Relaxed structures: SiC

In SiC, one Si atom in 24 was replaced by H, Ge or Sn. All runs used one cell of 48 atoms, in which the atoms and the lattice relaxed.

H substituting for Si in SiC (P63mc), 1 in 24, spin-polarized, relaxed in PBEsol (VASP):
48
Lattice="3.0687 5.3649 -5.065 3.0688 -5.3566 -5.0562 -6.1381 0.0042 -5.061" pbc="T T T"
Si -1.535 0.885 -12.631
Si 1.541 0.883 -12.637
C -0.007 -1.795 -10.733
C -1.533 0.889 -10.732
C 1.537 0.873 -10.737
Si -3.086 -3.59 -10.087
Si -1.56 -0.882 -10.088
Si 1.532 -0.896 -10.1
Si -3.065 1.79 -10.101
Si 0.012 1.779 -10.106
Si 3.09 1.769 -10.096
Si -1.528 4.46 -10.118
C -3.065 -3.591 -8.193
C 0.007 -3.589 -8.209
C -1.524 -0.897 -8.201
C 1.536 -0.892 -8.195
C 4.601 -0.899 -8.204
C -3.063 1.784 -8.203
C 0 1.782 -8.211
C 3.073 1.773 -8.208
C -1.535 4.46 -8.213
Si -3.049 -1.807 -7.579
Si 0.012 -1.81 -7.572
Si 3.062 -1.808 -7.569
Si -4.604 0.897 -7.585
Si -1.531 0.883 -7.575
Si 1.535 0.893 -7.575
Si -3.071 3.566 -7.579
Si -0.004 3.563 -7.582
Si 3.067 3.552 -7.585
C 1.538 -4.501 -5.673
C -0.102 -1.897 -5.721
C 3.18 -1.896 -5.717
C -3.043 -1.808 -5.666
C -4.599 0.878 -5.67
C -1.532 0.883 -5.677
C 1.535 0.962 -5.699
C -0.01 3.564 -5.679
C 3.07 3.557 -5.667
H 1.53 -0.081 -5.326
Si -1.497 -0.887 -5.026
Si -3.07 1.777 -5.049
Si -0.006 1.789 -5.049
Si 1.532 4.45 -5.048
C -0.006 1.774 -3.155
C -1.533 -0.906 -3.135
C 1.542 -0.908 -2.948
Si -1.53 0.874 -2.516

Ge substituting for Si in SiC (P63mc), 1 in 24, relaxed in r2SCAN (VASP):
{"group": "R3", "cell": {"a": 10.671, "c": 15.174}, "sites": [["C", "3a", 0, 0, 0.0354], ["C", "3a", 0, 0, 0.3727], ["C", "3a", 0, 0, 0.7066], ["C", "9b", 0.0004, 0.6669, 0.8733], ["C", "9b", 0.0005, 0.5002, 0.707], ["C", "9b", 0.0007, 0.1664, 0.5399], ["C", "9b", 0.1608, 0.494, 0.8748], ["C", "9b", 0.1666, 0.8329, 0.3735], ["C", "9b", 0.1667, 0.3335, 0.7064], ["C", "9b", 0.1668, 0.0006, 0.8727], ["Ge", "3a", 0, 0, 0.1648], ["Si", "3a", 0, 0, 0.4983], ["Si", "3a", 0, 0, 0.8317], ["Si", "9b", 0, 0.6665, 0.6652], ["Si", "9b", 0.0001, 0.1665, 0.6651], ["Si", "9b", 0.0013, 0.5003, 0.4983], ["Si", "9b", 0.1657, 0.499, 0.9992], ["Si", "9b", 0.1662, 0.4995, 0.6642], ["Si", "9b", 0.1663, 0.833, 0.4985], ["Si", "9b", 0.1671, 0.3346, 0.1655]]}

Ge substituting for Si in SiC (P63mc), 1 in 24, relaxed in PBEsol (VASP):
{"group": "R3", "cell": {"a": 10.681, "c": 15.184}, "sites": [["C", "3a", 0, 0, 0.2022], ["C", "3a", 0, 0, 0.5394], ["C", "3a", 0, 0, 0.8732], ["C", "9b", 0.0004, 0.6669, 0.04], ["C", "9b", 0.0005, 0.5003, 0.8737], ["C", "9b", 0.0007, 0.1664, 0.7065], ["C", "9b", 0.1611, 0.4944, 0.0414], ["C", "9b", 0.1666, 0.8329, 0.5401], ["C", "9b", 0.1667, 0.3335, 0.8731], ["C", "9b", 0.1668, 0.0006, 0.0393], ["Ge", "3a", 0, 0, 0.3314], ["Si", "3a", 0, 0, 0.665], ["Si", "3a", 0, 0, 0.9984], ["Si", "9b", 0, 0.5004, 0.3318], ["Si", "9b", 0, 0.6665, 0.8319], ["Si", "9b", 0.0001, 0.1665, 0.8318], ["Si", "9b", 0.0013, 0.5003, 0.665], ["Si", "9b", 0.1658, 0.4991, 0.1659], ["Si", "9b", 0.1662, 0.4994, 0.8309], ["Si", "9b", 0.1671, 0.3346, 0.3321]]}

Sn substituting for Si in SiC (P63mc), 1 in 24, relaxed in r2SCAN (VASP):
{"group": "R3", "cell": {"a": 10.719, "c": 15.242}, "sites": [["C", "3a", 0, 0, 0.0273], ["C", "3a", 0, 0, 0.3718], ["C", "3a", 0, 0, 0.7065], ["C", "9b", 0.0013, 0.6673, 0.8735], ["C", "9b", 0.0016, 0.5007, 0.7079], ["C", "9b", 0.0023, 0.1657, 0.5397], ["C", "9b", 0.1493, 0.4824, 0.8779], ["C", "9b", 0.1664, 0.832, 0.3739], ["C", "9b", 0.1667, 0.3338, 0.7062], ["C", "9b", 0.1669, 0.0022, 0.8714], ["Si", "3a", 0, 0, 0.498], ["Si", "3a", 0, 0, 0.8314], ["Si", "9b", 0, 0.1699, 0.3338], ["Si", "9b", 0.0001, 0.6662, 0.6655], ["Si", "9b", 0.0003, 0.1662, 0.665], ["Si", "9b", 0.004, 0.5006, 0.4982], ["Si", "9b", 0.1655, 0.8321, 0.4984], ["Si", "9b", 0.1657, 0.4987, 0.6622], ["Si", "9b", 0.1677, 0.3373, 0.1662], ["Sn", "3a", 0, 0, 0.1651]]}

Sn substituting for Si in SiC (P63mc), 1 in 24, relaxed in PBEsol (VASP):
{"group": "R3", "cell": {"a": 10.727, "c": 15.25}, "sites": [["C", "3a", 0, 0, 0.1939], ["C", "3a", 0, 0, 0.5386], ["C", "3a", 0, 0, 0.8732], ["C", "9b", 0.0013, 0.6673, 0.0402], ["C", "9b", 0.0016, 0.5008, 0.8746], ["C", "9b", 0.0024, 0.1658, 0.7064], ["C", "9b", 0.1495, 0.4826, 0.0446], ["C", "9b", 0.1664, 0.832, 0.5405], ["C", "9b", 0.1667, 0.3338, 0.8728], ["C", "9b", 0.167, 0.0022, 0.0381], ["Si", "3a", 0, 0, 0.6647], ["Si", "3a", 0, 0, 0.9982], ["Si", "9b", 0, 0.5012, 0.3317], ["Si", "9b", 0.0002, 0.6662, 0.8321], ["Si", "9b", 0.0002, 0.1662, 0.8317], ["Si", "9b", 0.004, 0.5007, 0.6648], ["Si", "9b", 0.1636, 0.4969, 0.1673], ["Si", "9b", 0.1655, 0.4986, 0.8289], ["Si", "9b", 0.1678, 0.3373, 0.3329], ["Sn", "3a", 0, 0, 0.3315]]}
